Orthorhombic CaScHf2N4 from first principles

The starting structure is a calculated one from the Alexandria database (agm004870820).

How was it computed?
We optimised the atoms and lattice with plane-wave r2SCAN in our DFT code, keeping the symmetry. For comparison we relaxed it with PBEsol (our DFT code) and the machine-learned potential PET-MAD-S 1.6.

Computing times, on virtual CPUs of a shared AMD EPYC server
Method | k-points | One run
r2SCAN (our DFT code) | 7×7×7 | 86 s on 2 CPUs
r2SCAN (VASP) | 7×7×7 | not given
PBEsol (our DFT code) | 7×7×7 | 98 s on 1 CPU
MS0 (VASP) | 7×7×7 | not given
r2SCAN+D3(BJ)-ATM (our DFT code) | 7×7×7 | 93 s on 1 CPU
HSE06 (our DFT code) | 7×7×7 | 55 s on 16 CPUs
HISS (our DFT code) | 7×7×7 | 50 s on 16 CPUs
PET-MAD-S 1.6 | n/a | under 1 s on 1 CPU
One run is the wall time to compute the 16-atom cell from scratch, at fixed geometry with those k-points, plus any analysis of its bands, orbitals and charges, which differs between methods.

The density of states is a broadened average over interpolated bands, and can be 20% or more from the value at the Fermi level itself.

Where are the atoms?
{"space_group": "Imma (No. 74)", "abc_angstrom": [6.464, 6.54, 9.193], "angles": [90, 90, 90], "sites": [["N", "8h", 0, 0.0204, 0.2543], ["N", "8i", 0.2556, 0.25, 0.0086], ["Ca", "4d", 0.25, 0.25, 0.75], ["Sc", "4a", 0, 0, 0], ["Hf", "4b", 0, 0, 0.5], ["Hf", "4c", 0.25, 0.25, 0.25]]}

What does the calculation predict?
Formation energy (eV/atom): r2SCAN gives −1.943, PBEsol gives −1.858, PET-MAD-S 1.6 gives −1.949
Volume per atom (Å³): r2SCAN gives 12.14, PBEsol gives 11.91, PET-MAD-S 1.6 gives 12.15
Bulk modulus (GPa): PBEsol gives 213, PET-MAD-S 1.6 gives 200
Density of states within 0.4 eV of E_F (states/eV per atom): r2SCAN gives 0.16, PBEsol gives 0.16
Shear modulus (GPa): PBEsol gives 164, PET-MAD-S 1.6 gives 159
Debye temperature from elasticity (K): PBEsol gives 626, PET-MAD-S 1.6 gives 618
Highest phonon at Γ (cm⁻¹): PBEsol gives 649, PET-MAD-S 1.6 gives 642

It has no band gap in r2SCAN, and the states at the Fermi level are mainly Hf d and Sc d. It has none in HSE06 or HISS either.

What is known of its stability?
At 0 K, PBEsol finds no imaginary vibration at the zone centre.